Relaxed structures: Co2Cu3

Biaxial strain was applied to Co2Cu3 in the (0001) plane. Positive strain is tensile. Indices refer to the conventional cell of the ordered crystal (R-3m). On the cubic axes of the simpler crystal in which Co and Cu aren't told apart, (0001) is of the type {111}. The atoms and the rest of the lattice relaxed, so that the only stress is the imposed one.

Co2Cu3 (R-3m), -0.5% biaxial strain in the (0001) plane, spin-polarized, relaxed in PBE:
{"group": "R-3m", "cell": {"a": 2.498, "c": 31.814}, "sites": [["Co", "6c", 0, 0, 0.3999], ["Cu", "3a", 0, 0, 0], ["Cu", "6c", 0, 0, 0.2004]]}

Co2Cu3 (R-3m), +0.5% biaxial strain in the (0001) plane, spin-polarized, relaxed in PBE:
{"group": "R-3m", "cell": {"a": 2.523, "c": 31.62}, "sites": [["Co", "6c", 0, 0, 0.3999], ["Cu", "3a", 0, 0, 0], ["Cu", "6c", 0, 0, 0.2004]]}

Co2Cu3 (R-3m), +1% biaxial strain in the (0001) plane, spin-polarized, relaxed in PBE:
{"group": "R-3m", "cell": {"a": 2.536, "c": 31.524}, "sites": [["Co", "6c", 0, 0, 0.3999], ["Cu", "3a", 0, 0, 0], ["Cu", "6c", 0, 0, 0.2004]]}

Co2Cu3 (R-3m), +1% biaxial strain in the (0001) plane, other dimensions held, spin-polarized, relaxed in PBE:
{"group": "R-3m", "cell": {"a": 2.536, "c": 31.717}, "sites": [["Co", "6c", 0, 0, 0.3999], ["Cu", "3a", 0, 0, 0], ["Cu", "6c", 0, 0, 0.2004]]}
